Relaxed structures: LiTl2TiCl6

One point defect at a time was put into LiTl2TiCl6: Li vacancy; Ti vacancy; Tl vacancy. The perfect cell has 40 atoms. Its lattice was held, and the atoms relaxed.

A neutral Li vacancy in LiTl2TiCl6 (R-3), 40-atom cell, spin-polarized, relaxed in PBEsol:
{"group": "R-3", "cell": {"a": 13.873, "c": 16.791}, "sites": [["Cl", "18f", 0.0046, 0.2688, 0.239], ["Cl", "18f", 0.0138, 0.2405, 0.7423], ["Cl", "18f", 0.0482, 0.1584, 0.4183], ["Cl", "18f", 0.0849, 0.9111, 0.9133], ["Li", "9e", 0, 0.5, 0], ["Ti", "3b", 0, 0, 0.5], ["Ti", "9d", 0, 0.5, 0.5], ["Tl", "6c", 0, 0, 0.251], ["Tl", "18f", 0.0157, 0.5088, 0.7488]]}

A neutral Li vacancy in LiTl2TiCl6 (R-3), 40-atom cell, spin-polarized, relaxed in r2SCAN (second run):
{"group": "R-3", "cell": {"a": 14.046, "c": 17.115}, "sites": [["Cl", "18f", 0.0037, 0.2654, 0.2404], ["Cl", "18f", 0.0119, 0.2421, 0.7439], ["Cl", "18f", 0.0541, 0.1593, 0.4197], ["Cl", "18f", 0.086, 0.9108, 0.9125], ["Li", "9e", 0, 0.5, 0], ["Ti", "3b", 0, 0, 0.5], ["Ti", "9d", 0, 0.5, 0.5], ["Tl", "6c", 0, 0, 0.2504], ["Tl", "18f", 0.0118, 0.507, 0.7495]]}

A neutral Ti vacancy in LiTl2TiCl6 (R-3), 40-atom cell, spin-polarized, relaxed in r2SCAN:
{"group": "R-3", "cell": {"a": 14.045, "c": 17.113}, "sites": [["Cl", "18f", 0.0013, 0.2351, 0.7646], ["Cl", "18f", 0.0214, 0.7458, 0.7445], ["Cl", "18f", 0.058, 0.8808, 0.9111], ["Cl", "18f", 0.0877, 0.9107, 0.411], ["Li", "3a", 0, 0, 0], ["Li", "9e", 0, 0.5, 0], ["Ti", "9d", 0, 0.5, 0.5], ["Tl", "6c", 0, 0, 0.2795], ["Tl", "18f", 0.0418, 0.5222, 0.2394]]}

A neutral Ti vacancy in LiTl2TiCl6 (R-3), 40-atom cell, spin-polarized, relaxed in PBEsol:
{"group": "R-3", "cell": {"a": 13.873, "c": 16.791}, "sites": [["Cl", "18f", 0.0004, 0.7696, 0.2349], ["Cl", "18f", 0.0226, 0.7428, 0.742], ["Cl", "18f", 0.0525, 0.8753, 0.9114], ["Cl", "18f", 0.0877, 0.1758, 0.4116], ["Li", "3a", 0, 0, 0], ["Li", "9e", 0, 0.5, 0], ["Ti", "9d", 0, 0.5, 0.5], ["Tl", "6c", 0, 0, 0.2794], ["Tl", "18f", 0.0422, 0.5208, 0.2396]]}

A neutral Tl vacancy in LiTl2TiCl6 (R-3), 40-atom cell, spin-polarized, relaxed in r2SCAN:
{"group": "R3", "cell": {"a": 14.045, "c": 17.113}, "sites": [["Cl", "9b", 0.0029, 0.7387, 0.7518], ["Cl", "9b", 0.006, 0.2387, 0.7515], ["Cl", "9b", 0.0651, 0.1602, 0.4226], ["Cl", "9b", 0.0674, 0.3977, 0.9138], ["Cl", "9b", 0.0731, 0.9025, 0.914], ["Cl", "9b", 0.0988, 0.6753, 0.9147], ["Cl", "9b", 0.1584, 0.0937, 0.5814], ["Cl", "9b", 0.1758, 0.074, 0.0821], ["Li", "3a", 0, 0, 0.0052], ["Li", "9b", 0.0066, 0.503, 0.9982], ["Ti", "3a", 0, 0, 0.4991], ["Ti", "9b", 0.1672, 0.8327, 0.8335], ["Tl", "3a", 0, 0, 0.7531], ["Tl", "9b", 0.005, 0.5042, 0.7493], ["Tl", "9b", 0.1684, 0.3372, 0.5845]]}

A neutral Tl vacancy in LiTl2TiCl6 (R-3), 40-atom cell, spin-polarized, relaxed in PBEsol:
{"group": "R3", "cell": {"a": 13.873, "c": 16.791}, "sites": [["Cl", "9b", 0.0048, 0.2343, 0.7523], ["Cl", "9b", 0.0053, 0.737, 0.7513], ["Cl", "9b", 0.0655, 0.1632, 0.4221], ["Cl", "9b", 0.0659, 0.3935, 0.9145], ["Cl", "9b", 0.0691, 0.898, 0.914], ["Cl", "9b", 0.1021, 0.6736, 0.9138], ["Cl", "9b", 0.1606, 0.096, 0.5831], ["Cl", "9b", 0.1766, 0.07, 0.0818], ["Li", "3a", 0, 0, 0.0052], ["Li", "9b", 0.0055, 0.5025, 0.9985], ["Ti", "3a", 0, 0, 0.4996], ["Ti", "9b", 0.1673, 0.3346, 0.8336], ["Tl", "3a", 0, 0, 0.7509], ["Tl", "9b", 0.0001, 0.502, 0.2497], ["Tl", "9b", 0.1668, 0.8325, 0.0833]]}
